Relaxed structures: NaTaN2

In NaTaN2, every Na atom was replaced by Li or K. Each began in the structure of NaTaN2, and the atoms and the lattice relaxed within its symmetry.

NaTaN2 (I-42d), relaxed in PBEsol (Quantum ESPRESSO):
{"group": "I-42d", "cell": {"a": 5.317, "c": 8.765}, "sites": [["N", "8d", 0.1644, 0.75, 0.625], ["Na", "4a", 0, 0, 0], ["Ta", "4b", 0, 0, 0.5]]}

NaTaN2 (I-42d), relaxed in SCAN (VASP):
{"group": "I-42d", "cell": {"a": 5.309, "c": 8.748}, "sites": [["N", "8d", 0.1654, 0.75, 0.625], ["Na", "4a", 0, 0, 0], ["Ta", "4b", 0, 0, 0.5]]}

NaTaN2 (I-42d), relaxed in vdW-DF-C09 (SIESTA):
{"group": "I-42d", "cell": {"a": 5.341, "c": 8.712}, "sites": [["N", "8d", 0.1675, 0.75, 0.625], ["Na", "4a", 0, 0, 0], ["Ta", "4b", 0, 0, 0.5]]}

LiTaN2 (I-42d), relaxed in SCAN (VASP):
{"group": "I-42d", "cell": {"a": 4.787, "c": 9.08}, "sites": [["Li", "4a", 0, 0, 0], ["N", "8d", 0.211, 0.75, 0.625], ["Ta", "4b", 0, 0, 0.5]]}

LiTaN2 (I-42d), relaxed in vdW-DF-C09 (SIESTA):
{"group": "I-42d", "cell": {"a": 4.782, "c": 9.11}, "sites": [["Li", "4a", 0, 0, 0], ["N", "8d", 0.2151, 0.75, 0.625], ["Ta", "4b", 0, 0, 0.5]]}

KTaN2 (I-42d), relaxed in PBEsol (Quantum ESPRESSO):
{"group": "I-42d", "cell": {"a": 5.787, "c": 8.63}, "sites": [["K", "4a", 0, 0, 0], ["N", "8d", 0.1175, 0.75, 0.625], ["Ta", "4b", 0, 0, 0.5]]}
